Relaxed structures: BaIrNiCu

In BaIrNiCu, every Cu atom was replaced by Zn, Ag or Au. Each began in the structure of BaIrNiCu, and the atoms and the lattice relaxed within its symmetry.

BaIrNiCu (R3m), relaxed in LDA (VASP):
{"group": "R3m", "cell": {"a": 4.18, "c": 15.742}, "sites": [["Ba", "3a", 0, 0, 0.0007], ["Cu", "3a", 0, 0, 0.8138], ["Ir", "3a", 0, 0, 0.5065], ["Ni", "3a", 0, 0, 0.1841]]}

BaIrNiCu (R3m), relaxed in rMS-RPBEl (VASP):
{"group": "R3m", "cell": {"a": 4.237, "c": 16.294}, "sites": [["Ba", "3a", 0, 0, 0.0005], ["Cu", "3a", 0, 0, 0.8161], ["Ir", "3a", 0, 0, 0.5057], ["Ni", "3a", 0, 0, 0.1827]]}

BaIrNiCu (R3m), relaxed in HSE06 (our DFT code):
{"group": "R3m", "cell": {"a": 4.257, "c": 15.976}, "sites": [["Ba", "3a", 0, 0, 0.9997], ["Cu", "3a", 0, 0, 0.1852], ["Ir", "3a", 0, 0, 0.4925], ["Ni", "3a", 0, 0, 0.8175]]}

BaIrNiCu (R3m), relaxed in HSE12+SOC (our DFT code):
{"group": "R3m", "cell": {"a": 4.258, "c": 15.942}, "sites": [["Ba", "3a", 0, 0, 0.9998], ["Cu", "3a", 0, 0, 0.1851], ["Ir", "3a", 0, 0, 0.4922], ["Ni", "3a", 0, 0, 0.8178]]}

BaIrNiZn (R3m), relaxed in LDA (VASP):
{"group": "R3m", "cell": {"a": 4.224, "c": 16.023}, "sites": [["Ba", "3a", 0, 0, 0.0005], ["Ir", "3a", 0, 0, 0.5062], ["Ni", "3a", 0, 0, 0.1865], ["Zn", "3a", 0, 0, 0.8119]]}

BaIrNiZn (R3m), relaxed in HSE12+SOC (our DFT code):
{"group": "R3m", "cell": {"a": 4.306, "c": 16.358}, "sites": [["Ba", "3a", 0, 0, 0.9991], ["Ir", "3a", 0, 0, 0.4944], ["Ni", "3a", 0, 0, 0.8157], ["Zn", "3a", 0, 0, 0.1857]]}

BaIrNiAg (R3m), relaxed in PBEsol (our DFT code):
{"group": "R3m", "cell": {"a": 4.299, "c": 16.385}, "sites": [["Ag", "3a", 0, 0, 0.2001], ["Ba", "3a", 0, 0, 0.0049], ["Ir", "3a", 0, 0, 0.4788], ["Ni", "3a", 0, 0, 0.811]]}

BaIrNiAg (R3m), relaxed in LDA (VASP):
{"group": "R3m", "cell": {"a": 4.265, "c": 16.15}, "sites": [["Ag", "3a", 0, 0, 0.2005], ["Ba", "3a", 0, 0, 0.0044], ["Ir", "3a", 0, 0, 0.4789], ["Ni", "3a", 0, 0, 0.8111]]}

BaIrNiAg (R3m), relaxed in r2SCAN+rVV10 (our DFT code):
{"group": "R3m", "cell": {"a": 4.312, "c": 16.479}, "sites": [["Ag", "3a", 0, 0, 0.2003], ["Ba", "3a", 0, 0, 0.0047], ["Ir", "3a", 0, 0, 0.4789], ["Ni", "3a", 0, 0, 0.811]]}

BaIrNiAg (R3m), relaxed in HSE06 (our DFT code):
{"group": "R3m", "cell": {"a": 4.356, "c": 16.399}, "sites": [["Ag", "3a", 0, 0, 0.199], ["Ba", "3a", 0, 0, 0.0051], ["Ir", "3a", 0, 0, 0.4791], ["Ni", "3a", 0, 0, 0.8117]]}

BaIrNiAg (R3m), relaxed in HSE12+SOC (our DFT code):
{"group": "R3m", "cell": {"a": 4.361, "c": 16.358}, "sites": [["Ag", "3a", 0, 0, 0.1986], ["Ba", "3a", 0, 0, 0.0048], ["Ir", "3a", 0, 0, 0.4793], ["Ni", "3a", 0, 0, 0.8122]]}

BaIrNiAu (R3m), relaxed in PBEsol (our DFT code):
{"group": "R3m", "cell": {"a": 4.387, "c": 16.161}, "sites": [["Au", "3a", 0, 0, 0.8109], ["Ba", "3a", 0, 0, 0.0017], ["Ir", "3a", 0, 0, 0.508], ["Ni", "3a", 0, 0, 0.1845]]}

BaIrNiAu (R3m), relaxed in LDA (VASP):
{"group": "R3m", "cell": {"a": 4.357, "c": 15.97}, "sites": [["Au", "3a", 0, 0, 0.8101], ["Ba", "3a", 0, 0, 0.0016], ["Ir", "3a", 0, 0, 0.5085], ["Ni", "3a", 0, 0, 0.1848]]}

BaIrNiAu (R3m), relaxed in rMS-RPBEl (VASP):
{"group": "R3m", "cell": {"a": 4.415, "c": 16.504}, "sites": [["Au", "3a", 0, 0, 0.1854], ["Ba", "3a", 0, 0, 0.9969], ["Ir", "3a", 0, 0, 0.4951], ["Ni", "3a", 0, 0, 0.8175]]}

BaIrNiAu (R3m), relaxed in r2SCAN+rVV10 (our DFT code):
{"group": "R3m", "cell": {"a": 4.39, "c": 16.267}, "sites": [["Au", "3a", 0, 0, 0.8097], ["Ba", "3a", 0, 0, 0.0008], ["Ir", "3a", 0, 0, 0.5097], ["Ni", "3a", 0, 0, 0.1849]]}

BaIrNiAu (R3m), relaxed in HSE06 (our DFT code):
{"group": "R3m", "cell": {"a": 4.438, "c": 16.201}, "sites": [["Au", "3a", 0, 0, 0.8147], ["Ba", "3a", 0, 0, 0.0036], ["Ir", "3a", 0, 0, 0.5047], ["Ni", "3a", 0, 0, 0.1821]]}

BaIrNiAu (R3m), relaxed in HSE12+SOC (our DFT code):
{"group": "R3m", "cell": {"a": 4.436, "c": 16.178}, "sites": [["Au", "3a", 0, 0, 0.8152], ["Ba", "3a", 0, 0, 0.0038], ["Ir", "3a", 0, 0, 0.5045], ["Ni", "3a", 0, 0, 0.1816]]}

BaIrNiAu (R3m), held on the lattice of BaIrNiCu, relaxed in r2SCAN (our DFT code):
{"group": "R3m", "cell": {"a": 4.237, "c": 16.196}, "sites": [["Au", "3a", 0, 0, 0.2008], ["Ba", "3a", 0, 0, 0.0031], ["Ir", "3a", 0, 0, 0.4803], ["Ni", "3a", 0, 0, 0.8107]]}

BaIrNiAu (R3m), held on the lattice of BaIrNiCu, relaxed in PBEsol (our DFT code):
{"group": "R3m", "cell": {"a": 4.213, "c": 15.948}, "sites": [["Au", "3a", 0, 0, 0.7979], ["Ba", "3a", 0, 0, 0.9969], ["Ir", "3a", 0, 0, 0.5201], ["Ni", "3a", 0, 0, 0.1901]]}

BaIrNiAu (R3m), held on the lattice of BaIrNiCu, relaxed in LDA (VASP):
{"group": "R3m", "cell": {"a": 4.18, "c": 15.748}, "sites": [["Au", "3a", 0, 0, 0.2036], ["Ba", "3a", 0, 0, 0.0031], ["Ir", "3a", 0, 0, 0.4788], ["Ni", "3a", 0, 0, 0.8094]]}

BaIrNiAu (R3m), held on the lattice of BaIrNiCu, relaxed in r2SCAN+rVV10 (our DFT code):
{"group": "R3m", "cell": {"a": 4.22, "c": 16.072}, "sites": [["Au", "3a", 0, 0, 0.7981], ["Ba", "3a", 0, 0, 0.997], ["Ir", "3a", 0, 0, 0.5201], ["Ni", "3a", 0, 0, 0.1898]]}

BaIrNiAu (R3m), held on the lattice of BaIrNiCu, relaxed in HSE06 (our DFT code):
{"group": "R3m", "cell": {"a": 4.257, "c": 15.977}, "sites": [["Au", "3a", 0, 0, 0.199], ["Ba", "3a", 0, 0, 0.0025], ["Ir", "3a", 0, 0, 0.4818], ["Ni", "3a", 0, 0, 0.8116]]}

BaIrNiAu (R3m), held on the lattice of BaIrNiCu, relaxed in HSE12+SOC (our DFT code):
{"group": "R3m", "cell": {"a": 4.258, "c": 15.942}, "sites": [["Au", "3a", 0, 0, 0.8033], ["Ba", "3a", 0, 0, 0.9981], ["Ir", "3a", 0, 0, 0.5165], ["Ni", "3a", 0, 0, 0.1872]]}
